Crystal record: Ni5Bi3In4 (P3m1)

Ni5Bi3In4 was derived from Ni5Ag3In4 (P3m1; itself made from Ni2In by substitution) by replacing Ag by Bi.

How was it computed?
r2SCAN: meta-GGA DFT (VASP), gave the structure
PBEsol: plane-wave DFT (VASP), relaxed for itself

Computing times, on virtual CPUs of a shared Intel Xeon server
Method | k-points | One run
r2SCAN (VASP) | 8×8×3 | not given
r2SCAN (GPAW) | 8×8×3 | 34 min on 8 CPUs
PBEsol (VASP) | 8×8×3 | not given
One run is the wall time to compute the 12-atom cell from scratch, at fixed geometry with those k-points, plus any analysis of its bands, orbitals and charges, which differs between methods.

An atom moved by 0.8 Å as the cell relaxed, so its bonds may not be those that it was built with. The cell's proportions changed by 50% as it relaxed. A machine-learned potential finds that this structure, once disturbed, distorts and gains at least 39 meV per atom. The properties listed below are for a state with no moment on Ni. The density of states is a broadened average over interpolated bands, and can be 20% or more from the value at the Fermi level itself.

Where are the atoms?
The crystal is trigonal (P3m1). Its primitive cell in extended XYZ format, in Å:
12
Lattice="2.1028 3.6421 0 2.1028 -3.6421 0 0 0 -16.0374" pbc="T T T"
Ni 0 0 -4.813
Ni 2.103 1.214 -6.468
Ni 0 0 -12.418
Ni 0 0 -7.272
Ni 2.103 1.214 -13.939
Bi 0 0 -15.28
Bi 2.103 -1.214 -1.889
Bi 2.103 -1.214 -8.658
In 2.103 1.214 -3.644
In 2.103 -1.214 -5.664
In 2.103 1.214 -11.116
In 2.103 -1.214 -13.082

What does the calculation predict?
Property | Method and value
Formation energy (eV/atom) | r2SCAN gives 0.085, PBEsol gives 0.055
Volume per atom (Å³) | r2SCAN gives 20.47, PBEsol gives 19.84
Density of states within 0.4 eV of E_F (states/eV per atom) | r2SCAN gives 0.62, PBEsol gives 0.66

It has no band gap in r2SCAN, and the states at the Fermi level are mainly Ni d. r2SCAN-L in the program VASP has no result, as it failed a test of convergence.

What is known of its stability?
At 0 K, the machine-learned potential PET-OMat-S finds it unstable, with imaginary vibration in a supercell of 48 atoms (down to 26i cm⁻¹). In r2SCAN it is unstable against its elements.